Crystal record: NaBiW2S8 (C2/m)

This crystal was modelled from AgBiW2O8 (C2/m) by replacing Ag by Na, then replacing O by S.

How was it computed?
HSE06: hybrid DFT (VASP), gave the structure
r2SCAN: meta-GGA DFT (VASP), relaxed for itself
PET-MAD-S 1.6: machine-learned potential, relaxed for itself

Computing times, on virtual CPUs of a shared Intel Xeon server
Method | k-points | One run
HSE06 (VASP) | 2×2×2 | 25 min on 16 CPUs
r2SCAN (VASP) | 3×3×3 | 5.3 min on 8 CPUs
mTASK (VASP) | 3×3×3 | 5.8 min on 6 CPUs
sX-LDA (VASP) | 2×2×2 | 19 min on 16 CPUs
PET-MAD-S 1.6 | n/a | under 1 s on 1 CPU
One run is the wall time to compute the 24-atom cell from scratch, at fixed geometry with those k-points, plus any analysis of its bands, orbitals and charges, which differs between methods. Semilocal runs correct the energies, forces and stresses of HSE06 (VASP) for a coarse k-mesh, and a single run's time leaves them out.

A machine-learned potential finds that this structure, once disturbed, distorts and gains at least 19 meV per atom. Spin-orbit coupling is left out of the properties listed below, though the crystal holds Bi and W. The formation energy's elemental references include the S8 molecule. The HSE06 k-mesh is coarse, which can put its gap about 0.05 eV off.

Where are the atoms?
Monoclinic, C2/m (No. 12), with a = 12.264 Å, b = 13.389 Å, c = 8.654 Å, β = 126.9°
S 4i (0.0437, 0, 0.843), 4i (0.5165, 0, 0.330), 8j (0.0618, 0.2440, 0.365), 8j (0.1900, 0.3714, 0.109), 8j (0.2730, 0.1158, 0.245)
Na 4i (0.2170, 0, 0.552)
W 4h (0, 0.3421, 1/2), 4i (0.2950, 0, 0.027)
Bi 4g (0, 0.1581, 0)

What does the calculation predict?
Method | Band gap (eV) | Formation energy (eV/atom) | Volume per atom (Å³) | Harmonic-mean electron mass (m_e)
HSE06 | 0.89 | −0.392 | 23.66 | n/a
r2SCAN | 0.54 | −0.525 | 23.39 | 0.563
PET-MAD-S 1.6 | n/a | n/a | 22.84 | n/a

In HSE06 the gap is indirect. mBJ in the program VASP has no result, as it failed a test of convergence.

What is known of its stability?
At 0 K, PET-MAD-S 1.6 finds it unstable, with imaginary vibration at the zone centre (down to 29i cm⁻¹).